Relaxed structures: La2Pt4Ga3Al

In La2Pt4Ga3Al, one La atom in 8 was replaced by Ca or Ba. All runs used one cell of 40 atoms, in which the atoms and the lattice relaxed.

La2Pt4Ga3Al (P-4m2), relaxed in HSE06:
{"group": "P-4m2", "cell": {"a": 4.307, "c": 10.493}, "sites": [["Al", "1d", 0, 0, 0.5], ["Ga", "1c", 0.5, 0.5, 0.5], ["Ga", "2g", 0, 0.5, 0.1293], ["La", "2g", 0, 0.5, 0.7474], ["Pt", "1a", 0, 0, 0], ["Pt", "1b", 0.5, 0.5, 0], ["Pt", "2g", 0, 0.5, 0.3692]]}

La2Pt4Ga3Al (P-4m2), relaxed in HSEsol:
{"group": "P-4m2", "cell": {"a": 4.205, "c": 10.679}, "sites": [["Al", "1d", 0, 0, 0.5], ["Ga", "1c", 0.5, 0.5, 0.5], ["Ga", "2g", 0, 0.5, 0.1322], ["La", "2g", 0, 0.5, 0.7449], ["Pt", "1a", 0, 0, 0], ["Pt", "1b", 0.5, 0.5, 0], ["Pt", "2g", 0, 0.5, 0.3671]]}

Ca substituting for La in La2Pt4Ga3Al (P-4m2), 1 in 8, relaxed in r2SCAN:
40
Lattice="8.5556 0 0 0 8.5335 0 4.2778 -4.2668 10.6063" pbc="T T T"
Pt 4.278 -0.008 0.022
Pt 2.131 2.133 0.015
Pt 6.425 2.133 0.015
Pt 4.278 4.275 0.022
Ga 2.128 -0.01 1.384
Ga 6.428 -0.01 1.384
Ga 2.128 4.277 1.384
Ga 6.428 4.277 1.384
Ca 8.556 6.4 2.603
La 4.278 2.133 2.662
La 8.556 2.133 2.675
La 4.278 6.4 2.67
Pt 2.127 -0.016 3.902
Pt 6.428 -0.016 3.902
Pt 2.127 4.283 3.902
Pt 6.428 4.283 3.902
Ga 6.445 -2.133 5.306
Ga 10.666 -2.133 5.306
Al 4.278 -0.01 5.289
Al 8.556 -0.039 5.295
Ga 6.426 2.133 5.287
Ga 10.685 2.133 5.287
Al 4.278 4.276 5.289
Al 8.556 4.306 5.295
Pt 4.278 -2.133 6.704
Pt 4.278 2.133 6.665
Pt 8.556 2.133 6.696
Pt 8.556 -2.133 6.765
La 6.429 -0.012 7.936
La 10.683 -0.012 7.936
La 6.429 4.279 7.936
La 10.683 4.279 7.936
Ga 4.278 -2.133 9.248
Ga 4.278 2.133 9.199
Ga 8.556 2.133 9.243
Ga 8.556 -2.133 9.276
Pt 4.278 0.015 10.605
Pt 6.402 2.133 10.595
Pt 10.709 2.133 10.595
Pt 4.278 4.251 10.605

Ca substituting for La in La2Pt4Ga3Al (P-4m2), 1 in 8, relaxed in PBEsol:
40
Lattice="8.4179 0 0 0 8.3967 0 4.2089 -4.1983 10.7015" pbc="T T T"
Pt 4.209 -0.007 0.021
Pt 2.098 2.099 0.017
Pt 6.32 2.099 0.017
Pt 4.209 4.205 0.021
Ga 2.094 -0.01 1.423
Ga 6.324 -0.01 1.423
Ga 2.094 4.208 1.423
Ga 6.324 4.208 1.423
Ca 8.418 6.297 2.632
La 4.209 2.099 2.699
La 8.418 2.099 2.706
La 4.209 6.297 2.701
Pt 2.091 -0.019 3.922
Pt 6.327 -0.019 3.922
Pt 2.091 4.217 3.922
Pt 6.327 4.217 3.922
Al 4.209 -0.01 5.335
Al 8.418 -0.033 5.348
Ga 6.323 2.099 5.334
Ga 10.513 2.099 5.334
Al 4.209 4.209 5.335
Al 8.418 4.232 5.348
Ga 6.337 -2.099 5.36
Ga 10.499 -2.099 5.36
Pt 4.209 2.099 6.741
Pt 4.209 -2.099 6.784
Pt 8.418 -2.099 6.84
Pt 8.418 2.099 6.775
La 6.324 -0.011 7.998
La 10.512 -0.011 7.998
La 6.324 4.21 7.998
La 10.512 4.21 7.998
Ga 4.209 -2.099 9.303
Ga 8.418 -2.099 9.332
Ga 4.209 2.099 9.252
Ga 8.418 2.099 9.298
Pt 4.209 0.014 10.696
Pt 6.301 2.099 10.688
Pt 10.535 2.099 10.688
Pt 4.209 4.184 10.696

Ca substituting for La in La2Pt4Ga3Al (P-4m2), 1 in 8, relaxed in HSE06:
40
Lattice="8.478 0 0 0 8.3985 0 4.239 -4.1993 10.8308" pbc="T T T"
Pt 4.239 -0.006 0.024
Pt 2.115 2.1 0.01
Pt 6.363 2.1 0.01
Pt 0 4.215 0.001
Pt 4.239 4.205 0.024
Pt 0 8.383 0.001
Ga 2.113 -0.004 1.437
Ga 6.365 -0.004 1.437
Ga 2.113 4.204 1.437
Ga 6.365 4.204 1.437
Ca 8.478 6.299 2.672
La 4.239 2.1 2.757
La 8.478 2.1 2.766
La 4.239 6.299 2.755
Pt 2.101 -0.027 3.974
Pt 6.377 -0.027 3.974
Pt 2.101 4.226 3.974
Pt 6.377 4.226 3.974
Ga 6.381 -2.1 5.434
Ga 10.574 -2.1 5.434
Al 4.239 -0.013 5.396
Al 8.478 -0.039 5.41
Ga 2.112 2.1 5.398
Ga 6.366 2.1 5.398
Al 4.239 4.212 5.396
Al 8.478 4.239 5.41
Pt 4.239 2.1 6.807
Pt 8.478 2.1 6.85
Pt 4.239 -2.1 6.866
Pt 8.478 -2.1 6.921
La 6.371 -0.016 8.072
La 10.585 -0.016 8.072
La 6.371 4.215 8.072
La 10.585 4.215 8.072
Ga 4.239 -2.1 9.426
Ga 8.478 -2.1 9.446
Ga 4.239 2.1 9.361
Ga 8.478 2.1 9.418
Pt 6.346 2.1 10.816
Pt 10.61 2.1 10.816

Ba substituting for La in La2Pt4Ga3Al (P-4m2), 1 in 8, relaxed in r2SCAN:
40
Lattice="8.685 0 0 0 8.6727 0 4.3425 -4.3363 10.4411" pbc="T T T"
Ga 2.19 0.018 1.318
Ga 6.495 0.018 1.318
Ga 2.19 4.318 1.318
Ga 6.495 4.318 1.318
La 4.342 2.168 2.622
La 8.685 2.168 2.604
La 4.342 6.505 2.603
Ba 8.685 6.505 2.6
Pt 2.206 0.032 3.87
Pt 6.479 0.032 3.87
Pt 2.206 4.304 3.87
Pt 6.479 4.304 3.87
Ga 2.201 -2.168 5.23
Ga 6.484 -2.168 5.23
Al 4.342 -0.015 5.246
Al 8.685 0.031 5.232
Al 8.685 4.305 5.232
Al 4.342 4.352 5.246
Ga 6.528 2.168 5.252
Ga 10.842 2.168 5.252
Pt 8.685 -2.168 6.544
Pt 4.342 -2.168 6.621
Pt 4.342 2.168 6.576
Pt 8.685 2.168 6.62
La 6.52 -0.005 7.831
La 10.85 -0.005 7.831
La 6.52 4.342 7.831
La 10.85 4.342 7.831
Ga 4.342 -2.168 9.124
Ga 8.685 -2.168 9.072
Ga 4.342 2.168 9.101
Ga 8.685 2.168 9.124
Pt 4.342 -4.328 10.422
Pt 8.685 -4.323 10.425
Pt 6.527 -2.168 10.423
Pt 10.843 -2.168 10.423
Pt 4.342 -0.008 10.422
Pt 8.685 -0.013 10.425
Pt 6.522 2.168 10.419
Pt 10.848 2.168 10.419

Ba substituting for La in La2Pt4Ga3Al (P-4m2), 1 in 8, relaxed in PBEsol:
40
Lattice="8.5365 0 0 0 8.529 0 4.2682 -4.2645 10.544" pbc="T T T"
Ga 2.151 0.016 1.36
Ga 6.385 0.016 1.36
Ga 2.151 4.249 1.36
Ga 6.385 4.249 1.36
La 8.536 2.132 2.639
La 4.268 6.397 2.638
Ba 8.536 6.397 2.642
La 4.268 2.132 2.655
Pt 2.17 0.033 3.889
Pt 6.366 0.033 3.889
Pt 2.17 4.231 3.889
Pt 6.366 4.231 3.889
Ga 2.163 -2.132 5.274
Ga 6.373 -2.132 5.274
Al 4.268 -0.014 5.3
Al 8.536 0.029 5.276
Ga 6.416 2.132 5.305
Ga 10.657 2.132 5.305
Al 8.536 4.236 5.276
Al 4.268 4.279 5.3
Pt 8.536 -2.132 6.624
Pt 4.268 -2.132 6.705
Pt 4.268 2.132 6.662
Pt 8.536 2.132 6.702
La 6.409 -0.005 7.897
La 10.664 -0.005 7.897
La 6.409 4.27 7.897
La 10.664 4.27 7.897
Ga 8.536 -2.132 9.134
Ga 4.268 -2.132 9.189
Ga 4.268 2.132 9.167
Ga 8.536 2.132 9.187
Pt 4.268 -4.258 10.527
Pt 8.536 -4.25 10.527
Pt 6.416 -2.132 10.528
Pt 10.657 -2.132 10.528
Pt 4.268 -0.007 10.527
Pt 8.536 -0.014 10.527
Pt 6.409 2.132 10.526
Pt 10.664 2.132 10.526

Ba substituting for La in La2Pt4Ga3Al (P-4m2), 1 in 8, relaxed in HSE06:
40
Lattice="8.7084 0 0 0 8.6596 0 4.3542 -4.3298 10.4277" pbc="T T T"
Ga 2.197 0.02 1.322
Ga 6.511 0.02 1.322
Ga 2.197 4.31 1.322
Ga 6.511 4.31 1.322
La 4.354 2.165 2.623
La 8.708 2.165 2.607
La 4.354 6.495 2.607
Ba 8.708 6.495 2.604
Pt 2.21 0.028 3.869
Pt 6.499 0.028 3.869
Pt 2.21 4.302 3.869
Pt 6.499 4.302 3.869
Ga 2.208 -2.165 5.229
Ga 6.501 -2.165 5.229
Al 4.354 -0.018 5.237
Al 8.708 0.032 5.226
Ga 6.549 2.165 5.247
Ga 10.868 2.165 5.247
Al 4.354 4.348 5.237
Al 8.708 4.298 5.226
Pt 8.708 -2.165 6.532
Pt 4.354 -2.165 6.612
Pt 4.354 2.165 6.552
Pt 8.708 2.165 6.611
La 6.541 -0.008 7.811
La 10.876 -0.008 7.811
La 6.541 4.338 7.811
La 10.876 4.338 7.811
Ga 4.354 -2.165 9.112
Ga 8.708 -2.165 9.058
Ga 4.354 2.165 9.074
Ga 8.708 2.165 9.111
Pt 8.708 -4.317 10.418
Pt 6.544 -2.165 10.403
Pt 10.873 -2.165 10.403
Pt 4.354 -0.004 10.415
Pt 8.708 -0.013 10.418
Pt 6.535 2.165 10.402
Pt 10.882 2.165 10.402
Pt 4.354 4.334 10.415

Ba substituting for La in La2Pt4Ga3Al (P-4m2), 1 in 8, relaxed in HSEsol:
40
Lattice="8.5243 0 0 0 8.3889 0 4.2622 -4.1945 10.6772" pbc="T T T"
Ga 2.153 0.018 1.394
Ga 6.372 0.018 1.394
Ga 2.153 4.176 1.394
Ga 6.372 4.176 1.394
La 4.262 2.097 2.728
La 8.524 2.097 2.697
La 4.262 6.292 2.705
Ba 8.524 6.292 2.708
Pt 2.166 0.035 3.935
Pt 6.358 0.035 3.935
Pt 2.166 4.16 3.935
Pt 6.358 4.16 3.935
Al 8.524 0.038 5.341
Al 8.524 4.156 5.341
Ga 2.167 -2.097 5.353
Ga 6.357 -2.097 5.353
Al 4.262 -0.021 5.361
Ga 6.415 2.097 5.386
Ga 10.634 2.097 5.386
Al 4.262 4.215 5.361
Pt 8.524 -2.097 6.697
Pt 4.262 2.097 6.735
Pt 4.262 -2.097 6.802
Pt 8.524 2.097 6.804
La 6.4 -0.006 7.958
La 10.649 -0.006 7.958
La 6.4 4.2 7.958
La 10.649 4.2 7.958
Ga 8.524 -2.097 9.224
Ga 4.262 -2.097 9.288
Ga 4.262 2.097 9.255
Ga 8.524 2.097 9.292
Pt 6.409 -2.097 10.65
Pt 10.64 -2.097 10.65
Pt 4.262 -4.191 10.671
Pt 8.524 -4.176 10.669
Pt 4.262 -0.003 10.671
Pt 8.524 -0.018 10.669
Pt 6.394 2.097 10.653
Pt 10.655 2.097 10.653
